Relaxed structures: BeHg5Te6

Films of BeHg5Te6 with (010) faces were cut to different thicknesses. Each has the bulk's composition, and bare surfaces. Indices refer to the conventional cell of the ordered crystal (Cm). The in-plane lattice was held at the bulk's, and all atoms relaxed.

BeHg5Te6 (Cm), relaxed in PBEsol:
{"group": "Cm", "cell": {"a": 7.765, "b": 13.471, "c": 7.782, "beta": 109.36}, "sites": [["Be", "2a", 0.0011, 0.5, 0.5031], ["Hg", "2a", 0.4985, 0.5, 0.9975], ["Hg", "4b", 0.0002, 0.3441, 0.9961], ["Hg", "4b", 0.4989, 0.332, 0.5026], ["Te", "2a", 0.3405, 0.5, 0.6133], ["Te", "2a", 0.3827, 0, 0.1666], ["Te", "4b", 0.3784, 0.3286, 0.1211], ["Te", "4b", 0.386, 0.1488, 0.615]]}

The (010) surface of BeHg5Te6 (Cm), 6.7 Å film, relaxed in r2SCAN:
12
Lattice="7.8484 0.0032 0 -2.5938 7.3939 0 0 0 17.6165" pbc="T T F"
Te 5.252 4.619 6.234
Te 2.772 0.816 6.67
Hg 2.833 3.56 7.101
Hg -2.392 7.25 7.102
Be 3.772 0.107 8.808
Te 6.137 1.001 8.808
Hg 6.185 3.958 8.808
Te 1.115 4.977 8.808
Hg 2.833 3.56 10.515
Hg -2.392 7.25 10.514
Te 2.772 0.816 10.947
Te 5.252 4.619 11.382

The (010) surface of BeHg5Te6 (Cm), 6.7 Å film, relaxed in PBEsol:
12
Lattice="7.7819 0.0001 0 -2.5747 7.326 0 0 0 17.6165" pbc="T T F"
Te 5.209 4.572 6.259
Te 2.747 0.807 6.684
Hg 2.811 3.53 7.129
Hg -2.377 7.179 7.13
Be 3.728 0.114 8.808
Te 6.071 0.994 8.808
Hg 6.158 3.901 8.808
Te 1.095 4.94 8.808
Hg 2.811 3.53 10.487
Hg -2.377 7.179 10.486
Te 2.747 0.807 10.932
Te 5.209 4.572 11.357

The (010) surface of BeHg5Te6 (Cm), 13.5 Å film, relaxed in r2SCAN:
24
Lattice="7.8484 0.0032 0 -2.5938 7.3939 0 0 0 24.3521" pbc="T T F"
Te 5.235 4.615 6.074
Te 2.778 0.805 6.689
Hg 2.93 3.543 7.204
Hg -2.353 7.154 7.164
Hg 6.489 3.773 8.427
Be 3.837 0.055 8.743
Te 6.193 0.932 8.827
Te 1.223 4.938 8.899
Te 2.645 0.901 10.775
Te 5.248 4.63 10.922
Hg 7.779 0.051 11.07
Hg 2.576 3.747 11.198
Hg 3.873 0.05 13.154
Hg 6.482 3.748 13.282
Te 6.545 0.933 13.43
Te 1.348 4.598 13.577
Te 2.52 1.241 15.454
Te 4.896 4.628 15.525
Be 2.54 3.752 15.609
Hg 7.786 0.076 15.925
Hg 1.633 7.24 17.148
Hg -1.056 3.457 17.188
Te 1.481 4.502 17.663
Te 6.532 0.919 18.278

The (010) surface of BeHg5Te6 (Cm), 13.5 Å film, relaxed in PBEsol:
24
Lattice="7.7819 0.0001 0 -2.5747 7.326 0 0 0 24.3521" pbc="T T F"
Te 5.194 4.569 6.135
Te 2.758 0.795 6.751
Hg -2.336 7.089 7.219
Hg 2.906 3.513 7.256
Hg 6.412 3.746 8.492
Be 3.808 0.051 8.792
Te 6.135 0.926 8.863
Te 1.202 4.893 8.93
Te 2.632 0.886 10.8
Te 5.203 4.581 10.952
Hg 7.727 0.046 11.057
Hg 2.548 3.705 11.177
Hg 3.835 0.042 13.175
Hg 6.44 3.709 13.295
Te 6.491 0.918 13.4
Te 1.345 4.549 13.552
Te 2.489 1.23 15.422
Te 4.848 4.589 15.489
Be 2.521 3.714 15.56
Hg 7.699 0.083 15.86
Hg -1.049 3.426 17.133
Hg 1.618 7.176 17.096
Te 1.471 4.458 17.601
Te 6.481 0.906 18.217

The (010) surface of BeHg5Te6 (Cm), 20.2 Å film, relaxed in r2SCAN:
36
Lattice="7.8484 0.0032 0 -2.5938 7.3939 0 0 0 31.0877" pbc="T T F"
Te 5.253 4.57 6.046
Te 2.806 0.791 6.674
Hg -2.32 7.122 7.077
Hg 2.935 3.534 7.187
Hg 6.467 3.779 8.443
Be 3.86 0.038 8.734
Te 6.21 0.914 8.717
Te 1.228 4.923 8.881
Te 2.698 0.882 10.785
Hg -0.007 0.031 10.88
Te 5.275 4.611 10.937
Hg 2.596 3.735 11.155
Hg 3.861 0.046 13.246
Te 6.552 0.928 13.221
Hg 6.492 3.734 13.349
Te 1.36 4.582 13.556
Hg 0.013 0.046 15.544
Te 2.607 1.223 15.544
Be 2.57 3.73 15.544
Te 4.916 4.595 15.544
Te 1.36 4.582 17.532
Hg 6.492 3.734 17.739
Hg 3.861 0.046 17.842
Te 6.552 0.928 17.867
Hg 2.596 3.735 19.933
Hg -0.007 0.031 20.207
Te 5.275 4.611 20.15
Te 2.698 0.882 20.302
Te 1.228 4.923 22.207
Be 3.86 0.038 22.353
Te 6.21 0.914 22.371
Hg 6.467 3.779 22.645
Hg 2.935 3.534 23.9
Hg -2.32 7.122 24.01
Te 2.806 0.791 24.413
Te 5.253 4.57 25.041

The (010) surface of BeHg5Te6 (Cm), 20.2 Å film, relaxed in PBEsol:
36
Lattice="7.7819 0.0001 0 -2.5747 7.326 0 0 0 31.0877" pbc="T T F"
Te 5.206 4.527 6.141
Te 2.785 0.784 6.77
Hg -2.306 7.06 7.171
Hg 2.909 3.505 7.278
Hg 6.4 3.747 8.53
Be 3.827 0.037 8.817
Te 6.15 0.911 8.79
Te 1.206 4.881 8.954
Te 2.676 0.868 10.843
Hg -0.005 0.03 10.921
Te 5.225 4.566 10.991
Hg 2.567 3.691 11.183
Te 6.498 0.916 13.241
Hg 3.835 0.037 13.28
Hg 6.448 3.697 13.373
Te 1.354 4.536 13.575
Hg 0.009 0.041 15.544
Te 2.582 1.207 15.544
Be 2.555 3.688 15.544
Te 4.877 4.548 15.544
Te 1.354 4.536 17.512
Hg 6.448 3.697 17.715
Hg 3.835 0.037 17.808
Te 6.498 0.916 17.847
Hg 2.567 3.691 19.904
Te 5.225 4.566 20.097
Hg -0.005 0.03 20.167
Te 2.676 0.868 20.245
Te 1.206 4.881 22.134
Be 3.827 0.037 22.27
Te 6.15 0.911 22.298
Hg 6.4 3.747 22.557
Hg 2.909 3.505 23.809
Hg -2.306 7.06 23.917
Te 2.785 0.784 24.318
Te 5.206 4.527 24.946
